Relaxed structures: MnFeNi6

Biaxial strain was applied to MnFeNi6 in the (001) plane. Positive strain is tensile. The atoms and the rest of the lattice relaxed, so that the only stress is the imposed one.

MnFeNi6 (P4/mmm), spin-polarized, relaxed in LDA (VASP):
{"group": "P4/mmm", "cell": {"a": 3.453, "c": 13.83}, "sites": [["Fe", "2g", 0, 0, 0.125], ["Mn", "2g", 0, 0, 0.3754], ["Ni", "2e", 0, 0.5, 0.5], ["Ni", "2f", 0, 0.5, 0], ["Ni", "2h", 0.5, 0.5, 0.1242], ["Ni", "2h", 0.5, 0.5, 0.3741], ["Ni", "4i", 0, 0.5, 0.2482]]}

MnFeNi6 (P4/mmm), -1.6% biaxial strain in the (001) plane, spin-polarized, relaxed in LDA (VASP):
{"group": "P4/mmm", "cell": {"a": 3.398, "c": 14.079}, "sites": [["Fe", "2g", 0, 0, 0.125], ["Mn", "2g", 0, 0, 0.3754], ["Ni", "2e", 0, 0.5, 0.5], ["Ni", "2f", 0, 0.5, 0], ["Ni", "2h", 0.5, 0.5, 0.1242], ["Ni", "2h", 0.5, 0.5, 0.3741], ["Ni", "4i", 0, 0.5, 0.2484]]}

MnFeNi6 (P4/mmm), -0.8% biaxial strain in the (001) plane, spin-polarized, relaxed in LDA (VASP):
{"group": "P4/mmm", "cell": {"a": 3.426, "c": 13.955}, "sites": [["Fe", "2g", 0, 0, 0.125], ["Mn", "2g", 0, 0, 0.3754], ["Ni", "2e", 0, 0.5, 0.5], ["Ni", "2f", 0, 0.5, 0], ["Ni", "2h", 0.5, 0.5, 0.1242], ["Ni", "2h", 0.5, 0.5, 0.3741], ["Ni", "4i", 0, 0.5, 0.2483]]}

MnFeNi6 (P4/mmm), +0.8% biaxial strain in the (001) plane, spin-polarized, relaxed in LDA (VASP):
{"group": "P4/mmm", "cell": {"a": 3.481, "c": 13.698}, "sites": [["Fe", "2g", 0, 0, 0.125], ["Mn", "2g", 0, 0, 0.3753], ["Ni", "2e", 0, 0.5, 0.5], ["Ni", "2f", 0, 0.5, 0], ["Ni", "2h", 0.5, 0.5, 0.1242], ["Ni", "2h", 0.5, 0.5, 0.3741], ["Ni", "4i", 0, 0.5, 0.2481]]}

MnFeNi6 (P4/mmm), +1.6% biaxial strain in the (001) plane, spin-polarized, relaxed in LDA (VASP):
{"group": "P4/mmm", "cell": {"a": 3.508, "c": 13.564}, "sites": [["Fe", "2g", 0, 0, 0.125], ["Mn", "2g", 0, 0, 0.3753], ["Ni", "2e", 0, 0.5, 0.5], ["Ni", "2f", 0, 0.5, 0], ["Ni", "2h", 0.5, 0.5, 0.1242], ["Ni", "2h", 0.5, 0.5, 0.3741], ["Ni", "4i", 0, 0.5, 0.248]]}

MnFeNi6 (P4/mmm), +1.6% biaxial strain in the (001) plane, other dimensions held, spin-polarized, relaxed in LDA (VASP):
{"group": "P4/mmm", "cell": {"a": 3.508, "c": 13.829}, "sites": [["Fe", "2g", 0, 0, 0.125], ["Mn", "2g", 0, 0, 0.3753], ["Ni", "2e", 0, 0.5, 0.5], ["Ni", "2f", 0, 0.5, 0], ["Ni", "2h", 0.5, 0.5, 0.124], ["Ni", "2h", 0.5, 0.5, 0.374], ["Ni", "4i", 0, 0.5, 0.2478]]}
